Relaxed structures: Pb3CdTe4

Biaxial strain was applied to Pb3CdTe4 in the (100) plane. Positive strain is tensile. The atoms and the rest of the lattice relaxed, so that the only stress is the imposed one.

Pb3CdTe4 (Imma), unstable to distortion according to a learned potential, relaxed in LDA (CP2K):
{"group": "Imma", "cell": {"a": 6.288, "b": 6.302, "c": 24.823}, "sites": [["Cd", "4e", 0, 0.25, 0.312], ["Pb", "4e", 0, 0.25, 0.0654], ["Pb", "4e", 0, 0.25, 0.5616], ["Pb", "4e", 0, 0.25, 0.8116], ["Te", "4e", 0, 0.25, 0.1933], ["Te", "4e", 0, 0.25, 0.4313], ["Te", "4e", 0, 0.25, 0.6866], ["Te", "4e", 0, 0.25, 0.9388]]}

Pb3CdTe4 (Imma), -0.8% biaxial strain in the (100) plane, relaxed in r2SCAN (VASP):
{"group": "Imma", "cell": {"a": 6.44, "b": 6.489, "c": 25.166}, "sites": [["Cd", "4e", 0, 0.25, 0.0613], ["Pb", "4e", 0, 0.25, 0.3119], ["Pb", "4e", 0, 0.25, 0.5614], ["Pb", "4e", 0, 0.25, 0.8163], ["Te", "4e", 0, 0.25, 0.1786], ["Te", "4e", 0, 0.25, 0.4359], ["Te", "4e", 0, 0.25, 0.6895], ["Te", "4e", 0, 0.25, 0.945]]}

Pb3CdTe4 (Imma), -0.8% biaxial strain in the (100) plane, relaxed in PBEsol (VASP):
{"group": "Imma", "cell": {"a": 6.343, "b": 6.391, "c": 24.837}, "sites": [["Cd", "4e", 0, 0.25, 0.0616], ["Pb", "4e", 0, 0.25, 0.3109], ["Pb", "4e", 0, 0.25, 0.5615], ["Pb", "4e", 0, 0.25, 0.8165], ["Te", "4e", 0, 0.25, 0.1793], ["Te", "4e", 0, 0.25, 0.4359], ["Te", "4e", 0, 0.25, 0.6895], ["Te", "4e", 0, 0.25, 0.9448]]}

Pb3CdTe4 (Imma), -0.8% biaxial strain in the (100) plane, relaxed in LDA (CP2K):
{"group": "Imma", "cell": {"a": 6.251, "b": 6.294, "c": 24.627}, "sites": [["Cd", "4e", 0, 0.25, 0.062], ["Pb", "4e", 0, 0.25, 0.3113], ["Pb", "4e", 0, 0.25, 0.5618], ["Pb", "4e", 0, 0.25, 0.8157], ["Te", "4e", 0, 0.25, 0.1813], ["Te", "4e", 0, 0.25, 0.4366], ["Te", "4e", 0, 0.25, 0.6889], ["Te", "4e", 0, 0.25, 0.9434]]}

Pb3CdTe4 (Imma), -1.6% biaxial strain in the (100) plane, relaxed in r2SCAN (VASP):
{"group": "Imma", "cell": {"a": 6.388, "b": 6.499, "c": 24.963}, "sites": [["Cd", "4e", 0, 0.25, 0.0613], ["Pb", "4e", 0, 0.25, 0.3115], ["Pb", "4e", 0, 0.25, 0.5615], ["Pb", "4e", 0, 0.25, 0.8165], ["Te", "4e", 0, 0.25, 0.1787], ["Te", "4e", 0, 0.25, 0.4358], ["Te", "4e", 0, 0.25, 0.6896], ["Te", "4e", 0, 0.25, 0.9449]]}

Pb3CdTe4 (Imma), -1.6% biaxial strain in the (100) plane, relaxed in PBEsol (VASP):
{"group": "Imma", "cell": {"a": 6.292, "b": 6.398, "c": 24.636}, "sites": [["Cd", "4e", 0, 0.25, 0.4384], ["Pb", "4e", 0, 0.25, 0.1894], ["Pb", "4e", 0, 0.25, 0.6833], ["Pb", "4e", 0, 0.25, 0.9383], ["Te", "4e", 0, 0.25, 0.0642], ["Te", "4e", 0, 0.25, 0.3207], ["Te", "4e", 0, 0.25, 0.5552], ["Te", "4e", 0, 0.25, 0.8104]]}

Pb3CdTe4 (Imma), -1.6% biaxial strain in the (100) plane, relaxed in LDA (CP2K):
{"group": "Imma", "cell": {"a": 6.2, "b": 6.301, "c": 24.428}, "sites": [["Cd", "4e", 0, 0.25, 0.062], ["Pb", "4e", 0, 0.25, 0.3111], ["Pb", "4e", 0, 0.25, 0.5619], ["Pb", "4e", 0, 0.25, 0.8158], ["Te", "4e", 0, 0.25, 0.1813], ["Te", "4e", 0, 0.25, 0.4365], ["Te", "4e", 0, 0.25, 0.6889], ["Te", "4e", 0, 0.25, 0.9433]]}

Pb3CdTe4 (Imma), -2.4% biaxial strain in the (100) plane, relaxed in r2SCAN (VASP):
{"group": "Imma", "cell": {"a": 6.336, "b": 6.51, "c": 24.76}, "sites": [["Cd", "4e", 0, 0.25, 0.0613], ["Pb", "4e", 0, 0.25, 0.3111], ["Pb", "4e", 0, 0.25, 0.5616], ["Pb", "4e", 0, 0.25, 0.8167], ["Te", "4e", 0, 0.25, 0.1788], ["Te", "4e", 0, 0.25, 0.4357], ["Te", "4e", 0, 0.25, 0.6896], ["Te", "4e", 0, 0.25, 0.9449]]}

Pb3CdTe4 (Imma), -2.4% biaxial strain in the (100) plane, relaxed in PBEsol (VASP):
{"group": "Imma", "cell": {"a": 6.241, "b": 6.406, "c": 24.436}, "sites": [["Cd", "4e", 0, 0.25, 0.4384], ["Pb", "4e", 0, 0.25, 0.1897], ["Pb", "4e", 0, 0.25, 0.6831], ["Pb", "4e", 0, 0.25, 0.9382], ["Te", "4e", 0, 0.25, 0.0643], ["Te", "4e", 0, 0.25, 0.3207], ["Te", "4e", 0, 0.25, 0.5552], ["Te", "4e", 0, 0.25, 0.8104]]}

Pb3CdTe4 (Imma), -2.4% biaxial strain in the (100) plane, relaxed in LDA (CP2K):
{"group": "Imma", "cell": {"a": 6.15, "b": 6.308, "c": 24.23}, "sites": [["Cd", "4e", 0, 0.25, 0.062], ["Pb", "4e", 0, 0.25, 0.3109], ["Pb", "4e", 0, 0.25, 0.562], ["Pb", "4e", 0, 0.25, 0.816], ["Te", "4e", 0, 0.25, 0.1812], ["Te", "4e", 0, 0.25, 0.4364], ["Te", "4e", 0, 0.25, 0.689], ["Te", "4e", 0, 0.25, 0.9434]]}

Pb3CdTe4 (Imma), -2.4% biaxial strain in the (100) plane, other dimensions held, relaxed in r2SCAN (VASP):
{"group": "Imma", "cell": {"a": 6.336, "b": 6.48, "c": 24.76}, "sites": [["Cd", "4e", 0, 0.25, 0.0614], ["Pb", "4e", 0, 0.25, 0.3111], ["Pb", "4e", 0, 0.25, 0.5616], ["Pb", "4e", 0, 0.25, 0.8167], ["Te", "4e", 0, 0.25, 0.179], ["Te", "4e", 0, 0.25, 0.4357], ["Te", "4e", 0, 0.25, 0.6896], ["Te", "4e", 0, 0.25, 0.9449]]}

Pb3CdTe4 (Imma), -2.4% biaxial strain in the (100) plane, other dimensions held, relaxed in PBEsol (VASP):
{"group": "Imma", "cell": {"a": 6.241, "b": 6.383, "c": 24.436}, "sites": [["Cd", "4e", 0, 0.25, 0.0617], ["Pb", "4e", 0, 0.25, 0.3103], ["Pb", "4e", 0, 0.25, 0.5618], ["Pb", "4e", 0, 0.25, 0.8168], ["Te", "4e", 0, 0.25, 0.1794], ["Te", "4e", 0, 0.25, 0.4358], ["Te", "4e", 0, 0.25, 0.6896], ["Te", "4e", 0, 0.25, 0.9448]]}

Pb3CdTe4 (Imma), -2.4% biaxial strain in the (100) plane, other dimensions held, relaxed in LDA (CP2K):
{"group": "Imma", "cell": {"a": 6.15, "b": 6.288, "c": 24.23}, "sites": [["Cd", "4e", 0, 0.25, 0.062], ["Pb", "4e", 0, 0.25, 0.3109], ["Pb", "4e", 0, 0.25, 0.562], ["Pb", "4e", 0, 0.25, 0.816], ["Te", "4e", 0, 0.25, 0.1813], ["Te", "4e", 0, 0.25, 0.4364], ["Te", "4e", 0, 0.25, 0.689], ["Te", "4e", 0, 0.25, 0.9433]]}
